Relaxed structures: Y2Sc3AlN6

The amount of Ba in Y2Sc3AlN6 was varied, by putting it in place of one Y atom (site 2 of 2) in cells of 36 and 24 atoms. In each cell the atoms and the lattice relaxed.

Y2Sc3AlN6 (P3m1), relaxed in LDA (VASP):
{"group": "P3m1", "cell": {"a": 3.195, "c": 15.565}, "sites": [["Al", "1a", 0, 0, 0.823], ["N", "1a", 0, 0, 0.0773], ["N", "1a", 0, 0, 0.5888], ["N", "1b", "1/3", "2/3", 0.2625], ["N", "1b", "1/3", "2/3", 0.7514], ["N", "1c", "2/3", "1/3", 0.4256], ["N", "1c", "2/3", "1/3", 0.893], ["Sc", "1a", 0, 0, 0.3446], ["Sc", "1b", "1/3", "2/3", 0.5076], ["Sc", "1c", "2/3", "1/3", 0.6709], ["Y", "1b", "1/3", "2/3", 0.9849], ["Y", "1c", "2/3", "1/3", 0.1705]]}

Ba substituting for Y (site 2 of 2) in Y2Sc3AlN6 (P3m1), 16.7% Ba, spin-polarized, relaxed in LDA (VASP):
{"group": "P31m", "cell": {"a": 5.572, "c": 15.771}, "sites": [["Al", "3c", 0, 0.3351, 0.821], ["Ba", "1a", 0, 0, 0.1726], ["N", "1a", 0, 0, 0.4294], ["N", "1a", 0, 0, 0.8872], ["N", "2b", "1/3", "2/3", 0.4314], ["N", "2b", "1/3", "2/3", 0.8881], ["N", "3c", 0, 0.333, 0.5903], ["N", "3c", 0, 0.356, 0.0686], ["N", "3c", 0, 0.6368, 0.2706], ["N", "3c", 0, 0.6661, 0.7491], ["Sc", "1a", 0, 0, 0.6711], ["Sc", "2b", "1/3", "2/3", 0.671], ["Sc", "3c", 0, 0.3347, 0.3491], ["Sc", "3c", 0, 0.6659, 0.51], ["Y", "2b", "1/3", "2/3", 0.1698], ["Y", "3c", 0, 0.6686, 0.981]]}

Ba substituting for Y (site 2 of 2) in Y2Sc3AlN6 (P3m1), 25% Ba, spin-polarized, relaxed in LDA (VASP):
24
Lattice="3.2092 0 0 -1.6046 2.7793 0 0 0 31.9709" pbc="T T T"
N 1.605 0.926 0.722
Ba 0 1.853 2.731
N 0 0 4.712
Sc 1.605 0.926 5.827
N 0 1.853 7.197
Sc 0 0 8.389
N 1.605 0.926 9.701
Sc 0 1.853 10.937
N 0 0 12.214
Al 1.605 0.926 13.308
N 0 1.853 14.41
Y 0 0 15.824
N 1.605 0.926 17.266
Y 0 1.853 18.708
N 0 0 20.139
Sc 1.605 0.926 21.416
N 0 1.853 22.668
Sc 0 0 23.952
N 1.605 0.926 25.191
Sc 0 1.853 26.493
N 0 0 27.69
Al 1.605 0.926 28.864
N 0 1.853 29.86
Y 0 0 31.419
